Relaxed structures: AgIn2

The amount of Cd in AgIn2 was varied, by putting it in place of one Ag atom in cells of 24 and 12 atoms. In each cell the atoms and the lattice relaxed.

AgIn2 (I4/mcm), relaxed in PBEsol+SOC (our DFT code) (doubtful: the k-mesh, or the interpolation on it, may be too coarse):
{"group": "I4/mcm", "cell": {"a": 6.782, "c": 5.669}, "sites": [["Ag", "4a", 0, 0, 0.25], ["In", "8h", 0.1552, 0.3448, 0.5]]}

AgIn2 (I4/mcm), relaxed in HSE06 (our DFT code) (doubtful: the k-mesh, or the interpolation on it, may be too coarse):
{"group": "I4/mcm", "cell": {"a": 6.887, "c": 5.762}, "sites": [["Ag", "4a", 0, 0, 0.25], ["In", "8h", 0.1551, 0.3449, 0.5]]}

AgIn2 (I4/mcm), relaxed in vdW-DF2 (SIESTA) (doubtful: the k-mesh, or the interpolation on it, may be too coarse):
{"group": "I4/mcm", "cell": {"a": 7.404, "c": 6.165}, "sites": [["Ag", "4a", 0, 0, 0.25], ["In", "8h", 0.1555, 0.3445, 0.5]]}

Cd substituting for Ag in AgIn2 (I4/mcm), 12.5% Cd, relaxed in r2SCAN (our DFT code) (doubtful: the k-mesh, or the interpolation on it, may be too coarse):
{"group": "I422", "cell": {"a": 9.863, "c": 11.21}, "sites": [["Ag", "2a", 0, 0, 0], ["Ag", "4c", 0, 0.5, 0], ["Ag", "4d", 0, 0.5, 0.25], ["Ag", "4e", 0, 0, 0.2507], ["Cd", "2b", 0, 0, 0.5], ["In", "16k", 0.0942, 0.2497, 0.8751], ["In", "16k", 0.0985, 0.2553, 0.3721]]}

Cd substituting for Ag in AgIn2 (I4/mcm), 12.5% Cd, relaxed in PBEsol (GPAW) (doubtful: the k-mesh, or the interpolation on it, may be too coarse):
{"group": "I422", "cell": {"a": 9.733, "c": 11.077}, "sites": [["Ag", "2a", 0, 0, 0], ["Ag", "4c", 0, 0.5, 0], ["Ag", "4d", 0, 0.5, 0.25], ["Ag", "4e", 0, 0, 0.2508], ["Cd", "2b", 0, 0, 0.5], ["In", "16k", 0.0945, 0.2497, 0.875], ["In", "16k", 0.0981, 0.2549, 0.3725]]}

Cd substituting for Ag in AgIn2 (I4/mcm), 12.5% Cd, relaxed in PBEsol+SOC (our DFT code) (doubtful: the k-mesh, or the interpolation on it, may be too coarse):
{"group": "I422", "cell": {"a": 9.757, "c": 11.091}, "sites": [["Ag", "2a", 0, 0, 0], ["Ag", "4c", 0, 0.5, 0], ["Ag", "4d", 0, 0.5, 0.25], ["Ag", "4e", 0, 0, 0.2507], ["Cd", "2b", 0, 0, 0.5], ["In", "16k", 0.0943, 0.2498, 0.875], ["In", "16k", 0.0981, 0.255, 0.3724]]}

Cd substituting for Ag in AgIn2 (I4/mcm), 12.5% Cd, relaxed in vdW-DF3-opt1 (Quantum ESPRESSO) (doubtful: the k-mesh, or the interpolation on it, may be too coarse):
{"group": "I422", "cell": {"a": 9.815, "c": 11.192}, "sites": [["Ag", "2a", 0, 0, 0], ["Ag", "4c", 0, 0.5, 0], ["Ag", "4d", 0, 0.5, 0.25], ["Ag", "4e", 0, 0, 0.2504], ["Cd", "2b", 0, 0, 0.5], ["In", "16k", 0.0945, 0.2498, 0.8751], ["In", "16k", 0.0984, 0.255, 0.3724]]}

Cd substituting for Ag in AgIn2 (I4/mcm), 12.5% Cd, relaxed in HSE06 (our DFT code) (doubtful: the k-mesh, or the interpolation on it, may be too coarse):
{"group": "I422", "cell": {"a": 9.915, "c": 11.251}, "sites": [["Ag", "2a", 0, 0, 0], ["Ag", "4c", 0, 0.5, 0], ["Ag", "4d", 0, 0.5, 0.25], ["Ag", "4e", 0, 0, 0.2506], ["Cd", "2b", 0, 0, 0.5], ["In", "16k", 0.0946, 0.2498, 0.875], ["In", "16k", 0.0984, 0.2551, 0.3724]]}

Cd substituting for Ag in AgIn2 (I4/mcm), 12.5% Cd, relaxed in vdW-DF2 (SIESTA) (doubtful: the k-mesh, or the interpolation on it, may be too coarse):
{"group": "I422", "cell": {"a": 10.674, "c": 12.076}, "sites": [["Ag", "2a", 0, 0, 0], ["Ag", "4c", 0, 0.5, 0], ["Ag", "4d", 0, 0.5, 0.25], ["Ag", "4e", 0, 0, 0.2486], ["Cd", "2b", 0, 0, 0.5], ["In", "16k", 0.0927, 0.2497, 0.8747], ["In", "16k", 0.0986, 0.2558, 0.3726]]}

Cd substituting for Ag in AgIn2 (I4/mcm), 25% Cd, relaxed in r2SCAN (our DFT code) (doubtful: the k-mesh, or the interpolation on it, may be too coarse):
{"group": "P422", "cell": {"a": 7.009, "c": 5.613}, "sites": [["Ag", "1a", 0, 0, 0], ["Ag", "1c", 0.5, 0.5, 0], ["Ag", "1d", 0.5, 0.5, 0.5], ["Cd", "1b", 0, 0, 0.5], ["In", "8p", 0.1579, 0.3524, 0.7555]]}

Cd substituting for Ag in AgIn2 (I4/mcm), 25% Cd, relaxed in PBEsol (GPAW) (doubtful: the k-mesh, or the interpolation on it, may be too coarse):
{"group": "P422", "cell": {"a": 6.913, "c": 5.548}, "sites": [["Ag", "1a", 0, 0, 0], ["Ag", "1c", 0.5, 0.5, 0], ["Ag", "1d", 0.5, 0.5, 0.5], ["Cd", "1b", 0, 0, 0.5], ["In", "8p", 0.1577, 0.3519, 0.7551]]}

Cd substituting for Ag in AgIn2 (I4/mcm), 25% Cd, relaxed in PBEsol+SOC (our DFT code) (doubtful: the k-mesh, or the interpolation on it, may be too coarse):
{"group": "P422", "cell": {"a": 6.93, "c": 5.557}, "sites": [["Ag", "1a", 0, 0, 0], ["Ag", "1c", 0.5, 0.5, 0], ["Ag", "1d", 0.5, 0.5, 0.5], ["Cd", "1b", 0, 0, 0.5], ["In", "8p", 0.1578, 0.3518, 0.7552]]}

Cd substituting for Ag in AgIn2 (I4/mcm), 25% Cd, relaxed in vdW-DF3-opt1 (Quantum ESPRESSO) (doubtful: the k-mesh, or the interpolation on it, may be too coarse):
{"group": "P422", "cell": {"a": 6.982, "c": 5.598}, "sites": [["Ag", "1a", 0, 0, 0], ["Ag", "1c", 0.5, 0.5, 0], ["Ag", "1d", 0.5, 0.5, 0.5], ["Cd", "1b", 0, 0, 0.5], ["In", "8p", 0.1576, 0.3522, 0.7551]]}

Cd substituting for Ag in AgIn2 (I4/mcm), 25% Cd, relaxed in HSE06 (our DFT code) (doubtful: the k-mesh, or the interpolation on it, may be too coarse):
{"group": "P422", "cell": {"a": 7.041, "c": 5.641}, "sites": [["Ag", "1a", 0, 0, 0], ["Ag", "1c", 0.5, 0.5, 0], ["Ag", "1d", 0.5, 0.5, 0.5], ["Cd", "1b", 0, 0, 0.5], ["In", "8p", 0.1577, 0.3523, 0.7552]]}

Cd substituting for Ag in AgIn2 (I4/mcm), 25% Cd, relaxed in vdW-DF2 (SIESTA) (doubtful: the k-mesh, or the interpolation on it, may be too coarse):
{"group": "P422", "cell": {"a": 7.657, "c": 5.963}, "sites": [["Ag", "1a", 0, 0, 0], ["Ag", "1c", 0.5, 0.5, 0], ["Ag", "1d", 0.5, 0.5, 0.5], ["Cd", "1b", 0, 0, 0.5], ["In", "8p", 0.1587, 0.3526, 0.7553]]}
